Relaxed structures: BaNiO3

In BaNiO3, one Ni atom in 6 was replaced by Ti or Re. All runs used one cell of 30 atoms, in which the atoms and the lattice relaxed.

BaNiO3 (P63/mmc), relaxed in vdW-DF-cx (SIESTA):
{"group": "P6_3/mmc", "cell": {"a": 5.623, "c": 4.81}, "sites": [["Ba", "2c", "1/3", "2/3", 0.25], ["Ni", "2a", 0, 0, 0], ["O", "6h", 0.1495, 0.299, 0.75]]}

Ti substituting for Ni in BaNiO3 (P63/mmc), 1 in 6, relaxed in r2SCAN (our DFT code):
{"group": "R-3", "cell": {"a": 9.841, "c": 14.418}, "sites": [["Ba", "18f", 0.0014, 0.3382, 0.9124], ["Ni", "3b", 0, 0, 0.5], ["Ni", "6c", 0, 0, 0.1683], ["Ni", "6c", 0, 0, 0.3344], ["O", "18f", 0.0002, 0.1456, 0.7486], ["O", "18f", 0.0004, 0.1517, 0.0879], ["O", "18f", 0.0004, 0.8542, 0.5828], ["Ti", "3a", 0, 0, 0]]}

Ti substituting for Ni in BaNiO3 (P63/mmc), 1 in 6, relaxed in PBEsol (VASP):
{"group": "R-3", "cell": {"a": 9.727, "c": 14.396}, "sites": [["Ba", "18f", 0.0014, 0.3383, 0.9115], ["Ni", "3b", 0, 0, 0.5], ["Ni", "6c", 0, 0, 0.1676], ["Ni", "6c", 0, 0, 0.3342], ["O", "18f", 0.0003, 0.1477, 0.749], ["O", "18f", 0.0004, 0.154, 0.0876], ["O", "18f", 0.0005, 0.8522, 0.5829], ["Ti", "3a", 0, 0, 0]]}

Ti substituting for Ni in BaNiO3 (P63/mmc), 1 in 6, relaxed in PBEsol+U (our DFT code):
{"group": "R-3", "cell": {"a": 9.733, "c": 14.452}, "sites": [["Ba", "18f", 0.0017, 0.3392, 0.9108], ["Ni", "3b", 0, 0, 0.5], ["Ni", "6c", 0, 0, 0.1692], ["Ni", "6c", 0, 0, 0.3349], ["O", "18f", 0.0004, 0.1479, 0.7479], ["O", "18f", 0.0005, 0.1531, 0.0883], ["O", "18f", 0.0007, 0.8522, 0.5825], ["Ti", "3a", 0, 0, 0]]}

Ti substituting for Ni in BaNiO3 (P63/mmc), 1 in 6, relaxed in r2SCAN+rVV10 (our DFT code):
{"group": "R-3", "cell": {"a": 9.78, "c": 14.356}, "sites": [["Ba", "18f", 0.0011, 0.3378, 0.9128], ["Ni", "3b", 0, 0, 0.5], ["Ni", "6c", 0, 0, 0.1682], ["Ni", "6c", 0, 0, 0.3344], ["O", "18f", 0.0003, 0.1466, 0.7486], ["O", "18f", 0.0003, 0.1527, 0.0879], ["O", "18f", 0.0004, 0.8533, 0.5829], ["Ti", "3a", 0, 0, 0]]}

Ti substituting for Ni in BaNiO3 (P63/mmc), 1 in 6, relaxed in vdW-DF-cx (SIESTA):
{"group": "R-3", "cell": {"a": 9.793, "c": 14.473}, "sites": [["Ba", "18f", 0.0012, 0.3378, 0.9126], ["Ni", "3b", 0, 0, 0.5], ["Ni", "6c", 0, 0, 0.1674], ["Ni", "6c", 0, 0, 0.334], ["O", "18f", 0.0003, 0.1542, 0.087], ["O", "18f", 0.0003, 0.1484, 0.7491], ["O", "18f", 0.0005, 0.8515, 0.5831], ["Ti", "3a", 0, 0, 0]]}

Re substituting for Ni in BaNiO3 (P63/mmc), 1 in 6, spin-polarized, relaxed in r2SCAN (our DFT code) (doubtful):
{"group": "R-3", "cell": {"a": 9.854, "c": 14.579}, "sites": [["Ba", "18f", 0.0009, 0.345, 0.9157], ["Ni", "3b", 0, 0, 0.5], ["Ni", "6c", 0, 0, 0.1714], ["Ni", "6c", 0, 0, 0.3358], ["O", "18f", 0.0009, 0.1504, 0.7436], ["O", "18f", 0.0013, 0.8544, 0.5815], ["O", "18f", 0.0014, 0.1547, 0.0778], ["Re", "3a", 0, 0, 0]]}

Re substituting for Ni in BaNiO3 (P63/mmc), 1 in 6, spin-polarized, relaxed in PBEsol (VASP):
{"group": "R-3", "cell": {"a": 9.74, "c": 14.504}, "sites": [["Ba", "18f", 0.001, 0.3441, 0.9145], ["Ni", "3b", 0, 0, 0.5], ["Ni", "6c", 0, 0, 0.1703], ["Ni", "6c", 0, 0, 0.3351], ["O", "18f", 0.0009, 0.1577, 0.0799], ["O", "18f", 0.001, 0.1518, 0.7454], ["O", "18f", 0.0012, 0.8522, 0.582], ["Re", "3a", 0, 0, 0]]}

Re substituting for Ni in BaNiO3 (P63/mmc), 1 in 6, spin-polarized, relaxed in PBEsol+U (our DFT code):
{"group": "R-3", "cell": {"a": 9.743, "c": 14.721}, "sites": [["Ba", "18f", 0.0006, 0.3454, 0.9175], ["Ni", "3b", 0, 0, 0.5], ["Ni", "6c", 0, 0, 0.1738], ["Ni", "6c", 0, 0, 0.3376], ["O", "18f", 0.0007, 0.154, 0.7398], ["O", "18f", 0.001, 0.1563, 0.0763], ["O", "18f", 0.0018, 0.8524, 0.5805], ["Re", "3a", 0, 0, 0]]}

Re substituting for Ni in BaNiO3 (P63/mmc), 1 in 6, spin-polarized, relaxed in r2SCAN+rVV10 (our DFT code):
{"group": "R-3", "cell": {"a": 9.792, "c": 14.505}, "sites": [["Ba", "18f", 0.0009, 0.3443, 0.9152], ["Ni", "3b", 0, 0, 0.5], ["Ni", "6c", 0, 0, 0.1712], ["Ni", "6c", 0, 0, 0.3356], ["O", "18f", 0.0008, 0.1556, 0.0781], ["O", "18f", 0.0009, 0.1515, 0.7439], ["O", "18f", 0.0014, 0.8535, 0.5816], ["Re", "3a", 0, 0, 0]]}

Re substituting for Ni in BaNiO3 (P63/mmc), 1 in 6, spin-polarized, relaxed in vdW-DF-cx (SIESTA):
{"group": "R-3", "cell": {"a": 9.804, "c": 14.58}, "sites": [["Ba", "18f", 0.0009, 0.3433, 0.9146], ["Ni", "3b", 0, 0, 0.5], ["Ni", "6c", 0, 0, 0.1701], ["Ni", "6c", 0, 0, 0.3349], ["O", "18f", 0.0011, 0.1527, 0.7457], ["O", "18f", 0.0011, 0.1574, 0.0787], ["O", "18f", 0.0012, 0.8515, 0.5822], ["Re", "3a", 0, 0, 0]]}
